Tetragonal ZrNbW4Cr2N4 from first principles

This crystal was derived from TiW2CrN2 (P4mm; itself made from NbCrN by substitution) by replacing Ti by Nb, then replacing 50% of the Nb by Zr in an ordered pattern.

The geometry is from r2SCAN (VASP, 520 eV cutoff) under symmetry constraints. Values from PBEsol (VASP) and the machine-learned potential SevenNet-0 follow a separate relaxation.

Computing times, on virtual CPUs of a shared Intel Xeon server
Method | k-points | One run
r2SCAN (VASP) | 7×7×7 | not given
r2SCAN (GPAW) | 7×7×7 | 19 min on 8 CPUs
PBEsol (VASP) | 7×7×7 | not given
OFR2 (VASP) | 7×7×7 | not given
SevenNet-0 | n/a | under 1 s on 1 CPU
PBEsol+DMFT (w2dynamics) | 8×8×8 | not given
One run is the wall time to compute the 12-atom cell from scratch, at fixed geometry with those k-points, plus any analysis of its bands, orbitals and charges, which differs between methods. DMFT's k-points and times are for primitive cells, which can have fewer atoms, and one run covers its bands and all the iterations of its loop.

The properties listed below are for a state with no moment on Cr. The density of states is a broadened average over interpolated bands, and can be 20% or more from the value at the Fermi level itself. The k-mesh alone can make changes of about 3% in the density of states, so its trend here is hardly resolved.

Method | Formation energy (eV/atom) | Volume per atom (Å³) | Bulk modulus (GPa) | Density of states within 0.4 eV of E_F (states/eV per atom)
r2SCAN | −0.559 | 11.77 | n/a | 0.34
PBEsol | −0.650 | 11.56 | n/a | 0.35
SevenNet-0 | −0.600 | 11.76 | 317 | n/a

It has no band gap in r2SCAN. Dynamical mean-field theory (PBEsol+DMFT in w2dynamics; U = 5.7 eV and J = 0.7 eV on Cr d; U = 3.1 eV and J = 0.48 eV on Nb d; a static U of 6 eV on N p) describes the paramagnet at 600 K. Such results depend on U and J, and some true Mott insulators stay metals. The paramagnet is a Fermi liquid. It has a mass enhancement of 1.1 and no large unscreened d moment.

At 0 K, SevenNet-0 finds no imaginary vibration in a supercell of 48 atoms.

data_ZrNbW4Cr2N4
_symmetry_space_group_name_H-M 'I4mm'
_symmetry_Int_Tables_number 107
_cell_length_a 4.313
_cell_length_b 4.313
_cell_length_c 15.184
_cell_angle_alpha 90
_cell_angle_beta 90
_cell_angle_gamma 90
loop_
_atom_site_label
_atom_site_fract_x
_atom_site_fract_y
_atom_site_fract_z
N1 0 0 0.0668
N2 0 0 0.57
N3 0 0.5 0.439
Zr1 0 0 0.4199
Nb1 0 0 0.9134
Cr1 0 0 0.1975
Cr2 0 0 0.6979
W1 0 0.5 0.2909
W2 0 0.5 0.0873